Sr2ZrPbO6 (Pmna)

Sr2ZrPbO6 was built from Sr2ZrTiO6 (C2/m; itself made from SrZrO3 by substitution) by replacing Ti by Pb, then rearranging the Pb and Zr atoms into a pattern of space group Pmna.

We optimised the atoms and lattice with plane-wave HSE06 in our DFT code, keeping the symmetry. For comparison we relaxed it with r2SCAN (our DFT code) and the machine-learned potential MACE-MPA-0+D3(BJ).

Computing times, on virtual CPUs of a shared AMD EPYC server
Method | k-points | One run
HSE06 (our DFT code) | 4×4×3 | 94 s on 2 CPUs
HSE06 (VASP) | 3×3×2 | not given
r2SCAN (our DFT code) | 4×4×3 | 61 s on 1 CPU
TPSS (VASP) | 4×4×3 | not given
TM (VASP) | 4×4×3 | not given
TPSSh (VASP) | 2×2×2 | not given
MACE-MPA-0+D3(BJ) | n/a | under 1 s on 1 CPU
One run is the wall time to compute the 20-atom cell from scratch, at fixed geometry with those k-points, plus any analysis of its bands, orbitals and charges, which differs between methods. Semilocal runs correct the energies, forces and stresses of HSE06 (VASP) for a coarse k-mesh, and a single run's time leaves them out.

A machine-learned potential finds that this structure, once disturbed, distorts and gains at least 9 meV per atom. Spin-orbit coupling is left out of the properties listed below, though the crystal holds Pb.

data_Sr2ZrPbO6
_symmetry_space_group_name_H-M 'Pmna'
_symmetry_Int_Tables_number 53
_cell_length_a 5.858
_cell_length_b 8.255
_cell_length_c 5.869
_cell_angle_alpha 90
_cell_angle_beta 90
_cell_angle_gamma 90
loop_
_atom_site_label
_atom_site_fract_x
_atom_site_fract_y
_atom_site_fract_z
O1 0 0.2548 0.0878
O2 0.25 0.5425 0.25
O3 0.25 0.0605 0.75
Pb1 0 0 0
Zr1 0 0.5 0
Sr1 0 0.2558 0.5139

Property | HSE06 | r2SCAN | MACE-MPA-0+D3(BJ)
Band gap (eV) | 2.23 | 1.49 | n/a
Formation energy (eV/atom) | −2.551 | −2.754 | −2.732
Volume per atom (Å³) | 14.19 | 14.33 | 14.58
Harmonic-mean electron mass (m_e) | n/a | 0.406 | n/a

In HSE06 the gap is nearly direct in this ordered cell; the valence edge is mainly O p; the conduction edge is mainly Pb s and O p.

At 0 K, PBEsol in our DFT code finds it unstable, with imaginary vibration at the zone centre (down to 77i cm⁻¹). In HSE06 another ordering, of space group C2/m, lies 4 meV/atom lower.